Relaxed structures: Ni2AsSb

Hydrostatic pressure was applied to Ni2AsSb. The atoms and the lattice relaxed at each pressure.

Ni2AsSb (P-6m2), at 2 GPa, relaxed in PBE (VASP):
{"group": "P-6m2", "cell": {"a": 3.795, "c": 5.085}, "sites": [["As", "1a", 0, 0, 0], ["Ni", "2i", "2/3", "1/3", 0.2388], ["Sb", "1d", "1/3", "2/3", 0.5]]}

Ni2AsSb (P-6m2), at 4 GPa, relaxed in PBE (VASP):
{"group": "P-6m2", "cell": {"a": 3.777, "c": 5.06}, "sites": [["As", "1a", 0, 0, 0], ["Ni", "2i", "2/3", "1/3", 0.2389], ["Sb", "1d", "1/3", "2/3", 0.5]]}

Ni2AsSb (P-6m2), at 8 GPa, relaxed in PBE (VASP):
{"group": "P-6m2", "cell": {"a": 3.743, "c": 5.016}, "sites": [["As", "1a", 0, 0, 0], ["Ni", "2i", "2/3", "1/3", 0.239], ["Sb", "1d", "1/3", "2/3", 0.5]]}
